Triclinic Na2InLaIBr5 from first principles

This crystal was built from Na2InBiI6 (R3) by replacing Bi by Sb, then replacing 83.3% of the I by Br in an ordered pattern, then replacing Sb by La.

Method
The geometry is from r2SCAN (our DFT code, 500 eV cutoff). Single-point runs followed with the hybrid HSE06 (VASP). Values from PBEsol (our DFT code) follow a separate relaxation.

Computing times, on virtual CPUs of a shared AMD EPYC server
Method | k-points | One run
r2SCAN (our DFT code) | 4×4×4 | 2.3 min on 1 CPU
PBEsol (our DFT code) | 4×4×4 | 89 s on 1 CPU
mBEEF (VASP) | 4×4×4 | not given
MS2 (GPAW) | 4×4×4 | not given
r2SCANh (VASP) | 2×2×2 | not given
HSE06 (VASP) | 2×2×2 | not given
One run is the wall time to compute the 10-atom cell from scratch, at fixed geometry with those k-points, plus any analysis of its bands, orbitals and charges, which differs between methods.

Spin-orbit coupling is left out of the properties listed below, though the crystal holds I. The formation energy's elemental references include the Br2 molecule and the I2 molecule.

Structure
The crystal is triclinic (P1). Its primitive cell in extended XYZ format, in Å:
10
Lattice="3.8881 2.3198 7.0768 -3.7139 2.2789 6.9945 0.0527 -4.4545 6.9907" pbc="T T T"
Na 3.806 2.256 7.031
Na 0.113 0.155 10.85
In 0.371 0.102 16.965
Br 2.742 0.087 12.298
Br -1.201 -2.113 12.333
Br -1.093 2.435 12.261
Br -2.187 0.367 8.622
Br 1.399 1.827 8.64
I 0.962 -2.187 8.786
La 0.024 0.057 6.687

Properties
Property | Method and value
Band gap (eV) | r2SCAN gives 3.07, HSE06 gives 3.99, PBEsol gives 2.70
Formation energy (eV/atom) | r2SCAN gives −1.804, PBEsol gives −1.592
Volume per atom (Å³) | r2SCAN gives 36.04, PBEsol gives 34.98
Mean static permittivity | r2SCAN gives 9.9, PBEsol gives 9.8
Bulk modulus (GPa) | PBEsol gives 15
Long-wavelength refractive index | r2SCAN gives 1.86, PBEsol gives 1.96

In r2SCAN the valence edge is mainly In s and Br p; the conduction edge is mainly La f.

Stability
At 0 K, r2SCAN finds no imaginary vibration at the zone centre.